Relaxed structures: Ni9InSn2

In Ni9InSn2, every In atom was replaced by Al, Pd, Sb or Au. Each began in the structure of Ni9InSn2, and the atoms and the lattice relaxed within its symmetry.

Ni9AlSn2 (P4/mmm), relaxed in PBEsol (VASP):
{"group": "P4/mmm", "cell": {"a": 3.645, "c": 10.773}, "sites": [["Al", "1c", 0.5, 0.5, 0], ["Ni", "1a", 0, 0, 0], ["Ni", "2e", 0, 0.5, 0.5], ["Ni", "2g", 0, 0, 0.3289], ["Ni", "4i", 0, 0.5, 0.1551], ["Sn", "2h", 0.5, 0.5, 0.3271]]}

Ni9AuSn2 (P4/mmm), held on the lattice of Ni9InSn2, spin-polarized, relaxed in PBEsol (VASP):
{"group": "P4/mmm", "cell": {"a": 3.68, "c": 11.033}, "sites": [["Au", "1c", 0.5, 0.5, 0], ["Ni", "1a", 0, 0, 0], ["Ni", "2e", 0, 0.5, 0.5], ["Ni", "2g", 0, 0, 0.3334], ["Ni", "4i", 0, 0.5, 0.1648], ["Sn", "2h", 0.5, 0.5, 0.3309]]}
